Crystal record: HfNb3Sn2 (Amm2)

HfNb3Sn2 was built from Nb2Sn (I4/mmm) by replacing 25% of the Nb by Hf in an ordered pattern.

We optimised the atoms and lattice with plane-wave r2SCAN in our DFT code, keeping the symmetry. For comparison we relaxed it with PBEsol (our DFT code), the machine-learned potential MACE-MPA-0 and TM (VASP).

Computing times, on virtual CPUs of a shared AMD EPYC server
Method | k-points | One run
r2SCAN (our DFT code) | 8×8×8 | 2 min on 1 CPU
PBEsol (our DFT code) | 8×8×8 | 82 s on 1 CPU
TM (VASP) | 8×8×8 | not given
MACE-MPA-0 | n/a | under 1 s on 1 CPU
One run is the wall time to compute the 6-atom cell from scratch, at fixed geometry with those k-points, plus any analysis of its bands, orbitals and charges, which differs between methods.

TM is Tao and Mo's meta-GGA, which comes from an expansion of the density matrix. The density of states is a broadened average over interpolated bands, and can be 20% or more from the value at the Fermi level itself.

Property | r2SCAN | PBEsol | MACE-MPA-0 | TM
Formation energy (eV/atom) | −0.209 | −0.227 | −0.192 | −0.317
Volume per atom (Å³) | 19.71 | 19.24 | 19.83 | 19.36
Bulk modulus (GPa) | n/a | 153 | 147 | n/a
Density of states within 0.4 eV of E_F (states/eV per atom) | 0.66 | 0.69 | n/a | 0.69
Shear modulus (GPa) | n/a | 77 | 60 | n/a
Debye temperature from elasticity (K) | n/a | 343 | 307 | n/a

It has no band gap in r2SCAN, and the states at the Fermi level are mainly Nb d.

At 0 K, r2SCAN finds no imaginary vibration at the zone centre. Its r2SCAN energy of mixing from Nb2Sn and Hf2Sn in the I4/mmm structure is +22 meV/atom.

data_HfNb3Sn2
_symmetry_space_group_name_H-M 'Amm2'
_symmetry_Int_Tables_number 38
_cell_length_a 5.069
_cell_length_b 5.07
_cell_length_c 9.203
_cell_angle_alpha 90
_cell_angle_beta 90
_cell_angle_gamma 90
loop_
_atom_site_label
_atom_site_fract_x
_atom_site_fract_y
_atom_site_fract_z
Hf1 0.5 0 0.8292
Nb1 0 0 0.3255
Nb2 0 0 0.6686
Nb3 0.5 0 0.1733
Sn1 0 0 0.0015
Sn2 0.5 0 0.5019